Relaxed structures: Fe5NiO8

Biaxial strain was applied to Fe5NiO8 in the (10-10) plane. Positive strain is tensile. Indices refer to the conventional cell of the ordered crystal (R-3m). On the cubic axes of the simpler crystal in which Fe and Ni aren't told apart, (10-10) is of the type {211}. The atoms and the rest of the lattice relaxed, so that the only stress is the imposed one.

Fe5NiO8 (R-3m), spin-polarized, not the ground state, unstable to distortion according to a learned potential, relaxed in PBE (VASP) (doubtful):
{"group": "R-3m", "cell": {"a": 5.758, "c": 14.413}, "sites": [["Fe", "6c", 0, 0, 0.1218], ["Fe", "9e", 0, 0.5, 0], ["Ni", "3b", 0, 0, 0.5], ["O", "6c", 0, 0, 0.2604], ["O", "18h", 0.0251, 0.5126, 0.2571]]}

Fe5NiO8 (R-3m), -1.5% biaxial strain in the (10-10) plane, spin-polarized, not the ground state, relaxed in PBE (VASP) (doubtful):
{"group": "C2/m", "cell": {"a": 10.074, "b": 5.671, "c": 5.803, "beta": 124.63}, "sites": [["Fe", "2b", 0, 0.5, 0], ["Fe", "4f", 0.25, 0.25, 0.5], ["Fe", "4i", 0.1224, 0, 0.8825], ["Ni", "2d", 0, 0.5, 0.5], ["O", "4i", 0.2375, 0.5, 0.2554], ["O", "4i", 0.242, 0.5, 0.7181], ["O", "8j", 0.0157, 0.2667, 0.2575]]}

Fe5NiO8 (R-3m), -0.75% biaxial strain in the (10-10) plane, spin-polarized, not the ground state, relaxed in PBE (VASP) (doubtful):
{"group": "C2/m", "cell": {"a": 10.066, "b": 5.714, "c": 5.821, "beta": 124.99}, "sites": [["Fe", "2b", 0, 0.5, 0], ["Fe", "4e", 0.25, 0.25, 0], ["Fe", "4i", 0.1221, 0, 0.3641], ["Ni", "2d", 0, 0.5, 0.5], ["O", "4i", 0.2385, 0.5, 0.2193], ["O", "4i", 0.2433, 0.5, 0.7686], ["O", "8j", 0.0145, 0.2677, 0.7725]]}

Fe5NiO8 (R-3m), +0.75% biaxial strain in the (10-10) plane, spin-polarized, not the ground state, relaxed in PBE (VASP) (doubtful):
{"group": "C2/m", "cell": {"a": 9.935, "b": 5.8, "c": 5.87, "beta": 124.45}, "sites": [["Fe", "2b", 0, 0.5, 0], ["Fe", "4e", 0.25, 0.25, 0], ["Fe", "4i", 0.1238, 0, 0.373], ["Ni", "2d", 0, 0.5, 0.5], ["O", "4i", 0.24, 0.5, 0.2176], ["O", "4i", 0.2483, 0.5, 0.7788], ["O", "8j", 0.0139, 0.2681, 0.7759]]}

Fe5NiO8 (R-3m), +1.5% biaxial strain in the (10-10) plane, spin-polarized, not the ground state, relaxed in PBE (VASP) (doubtful):
{"group": "C2/m", "cell": {"a": 9.802, "b": 5.844, "c": 5.922, "beta": 124.57}, "sites": [["Fe", "2b", 0, 0.5, 0], ["Fe", "4e", 0.25, 0.25, 0], ["Fe", "4i", 0.1253, 0, 0.3729], ["Ni", "2d", 0, 0.5, 0.5], ["O", "4i", 0.2407, 0.5, 0.7712], ["O", "4i", 0.2432, 0.5, 0.2175], ["O", "8j", 0.0098, 0.2712, 0.7723]]}

Fe5NiO8 (R-3m), +1.5% biaxial strain in the (10-10) plane, other dimensions held, spin-polarized, not the ground state, relaxed in PBE (VASP) (doubtful):
{"group": "C2/m", "cell": {"a": 9.972, "b": 5.844, "c": 5.902, "beta": 124.28}, "sites": [["Fe", "2b", 0, 0.5, 0], ["Fe", "4e", 0.25, 0.25, 0], ["Fe", "4i", 0.1207, 0, 0.3649], ["Ni", "2d", 0, 0.5, 0.5], ["O", "4i", 0.24, 0.5, 0.2172], ["O", "4i", 0.2458, 0.5, 0.7746], ["O", "8j", 0.0133, 0.2698, 0.7718]]}
